Relaxed structures: Mg3Zn3Al4N8

In Mg3Zn3Al4N8, every Al atom was replaced by Ga or In. Each began in the structure of Mg3Zn3Al4N8, and the atoms and the lattice relaxed within its symmetry.

Mg3Zn3Ga4N8 (C2), relaxed in PBEsol (VASP):
{"group": "C2", "cell": {"a": 11.085, "b": 6.782, "c": 5.617, "beta": 92.44}, "sites": [["Ga", "4c", 0.1808, 0.6252, 0.3612], ["Ga", "4c", 0.192, 0.3796, 0.8593], ["Mg", "2b", 0, 0.3844, 0.5], ["Mg", "4c", 0.0853, 0.8876, 0.7956], ["N", "4c", 0.1225, 0.6024, 0.6791], ["N", "4c", 0.1243, 0.8587, 0.1679], ["N", "4c", 0.1286, 0.3967, 0.1746], ["N", "4c", 0.1398, 0.1545, 0.6603], ["Zn", "2a", 0, 0.5515, 0], ["Zn", "4c", 0.1402, 0.1273, 0.2993]]}

Mg3Zn3In4N8 (C2), relaxed in PBEsol (VASP):
{"group": "C2", "cell": {"a": 11.998, "b": 6.977, "c": 5.849, "beta": 94.1}, "sites": [["In", "4c", 0.1767, 0.6357, 0.3897], ["In", "4c", 0.1961, 0.3796, 0.887], ["Mg", "2b", 0, 0.3952, 0.5], ["Mg", "4c", 0.0768, 0.8887, 0.8079], ["N", "4c", 0.101, 0.6063, 0.7077], ["N", "4c", 0.114, 0.3865, 0.2016], ["N", "4c", 0.1194, 0.8774, 0.1642], ["N", "4c", 0.1393, 0.1394, 0.6604], ["Zn", "2a", 0, 0.5304, 0], ["Zn", "4c", 0.1219, 0.1235, 0.3172]]}

Mg3Zn3Ga4N8 (C2), held on the lattice of Mg3Zn3Al4N8, relaxed in r2SCAN (VASP):
{"group": "C2", "cell": {"a": 10.753, "b": 6.781, "c": 5.509, "beta": 91.46}, "sites": [["Ga", "4c", 0.1813, 0.6249, 0.3626], ["Ga", "4c", 0.1907, 0.3765, 0.8629], ["Mg", "2b", 0, 0.3828, 0.5], ["Mg", "4c", 0.0848, 0.8881, 0.7931], ["N", "4c", 0.1215, 0.8563, 0.1688], ["N", "4c", 0.1239, 0.6035, 0.6859], ["N", "4c", 0.1266, 0.3964, 0.1815], ["N", "4c", 0.1358, 0.155, 0.663], ["Zn", "2a", 0, 0.5647, 0], ["Zn", "4c", 0.1393, 0.1255, 0.2953]]}

Mg3Zn3Ga4N8 (C2), held on the lattice of Mg3Zn3Al4N8, relaxed in PBEsol (VASP):
{"group": "C2", "cell": {"a": 10.768, "b": 6.779, "c": 5.517, "beta": 91.55}, "sites": [["Ga", "4c", 0.1808, 0.6249, 0.363], ["Ga", "4c", 0.1912, 0.3769, 0.8632], ["Mg", "2b", 0, 0.3816, 0.5], ["Mg", "4c", 0.0848, 0.8886, 0.7929], ["N", "4c", 0.1216, 0.8566, 0.1699], ["N", "4c", 0.1236, 0.6033, 0.6861], ["N", "4c", 0.1271, 0.3961, 0.181], ["N", "4c", 0.1365, 0.1557, 0.6628], ["Zn", "2a", 0, 0.5629, 0], ["Zn", "4c", 0.1401, 0.1257, 0.2963]]}
